Monoclinic Cd3SnTe3S from first principles

Cd3SnTe3S was modelled from Pb3SnS4 (R-3m; itself made from PbS by substitution) by replacing 75% of the S by Te in an ordered pattern, then replacing Pb by Cd.

Structure relaxed by r2SCAN in the program VASP. Also run on that structure: the hybrid HSE06 (VASP). Relaxed separately: PBEsol (VASP).

Computing times, on virtual CPUs of a shared Intel Xeon server
Method | k-points | One run
r2SCAN (VASP) | 7×4×7 | 10 min on 16 CPUs
PBEsol (VASP) | 7×4×7 | 5.5 min on 16 CPUs
HSE06 (VASP) | 4×2×4 | 75 min on 16 CPUs
One run is the wall time to compute the 16-atom cell from scratch, at fixed geometry with those k-points, plus any analysis of its bands, orbitals and charges, which differs between methods.

An atom moved by 1.4 Å as the cell relaxed, so its bonds may not be those that it was built with. The cell's proportions changed by 24% as it relaxed. A machine-learned potential finds that this structure, once disturbed, distorts and gains at least 61 meV per atom. Spin-orbit coupling is left out of the properties listed below, though the crystal holds Te. The formation energy's elemental references include the S8 molecule.

Monoclinic, Cm (No. 8), with a = 31.896 Å, b = 4.346 Å, c = 7.156 Å, β = 93.9°
S 2a (0.4514, 0, 0.193), 2a (0.6538, 0, 0.520)
Te 2a (0.9127, 0, 0.660), 2a (0.2762, 0, 0.562), 2a (0.8297, 0, 0.047), 2a (0.1976, 0, 0.996), 2a (0.0447, 0, 0.403), 2a (0.5794, 0, 0.927)
Sn 2a (0.0150, 0, 0.009), 2a (0.4883, 0, 0.527)
Cd 2a (0.3591, 0, 0.727), 2a (0.9073, 0, 0.259), 2a (0.2817, 0, 0.172), 2a (0.7275, 0, 0.670), 2a (0.1210, 0, 0.660), 2a (0.6546, 0, 0.168)

Method | Band gap (eV) | Formation energy (eV/atom) | Volume per atom (Å³) | Harmonic-mean electron mass (m_e)
r2SCAN | 0.83 | −0.440 | 30.92 | 0.343
HSE06 | 1.12 | n/a | n/a | n/a
PBEsol | 0.41 | −0.313 | 29.31 | 0.284

In r2SCAN the gap is indirect; the valence edge is mainly Te p.

At 0 K, the machine-learned potential PET-OMAD-S finds a vibration that is very soft or unstable.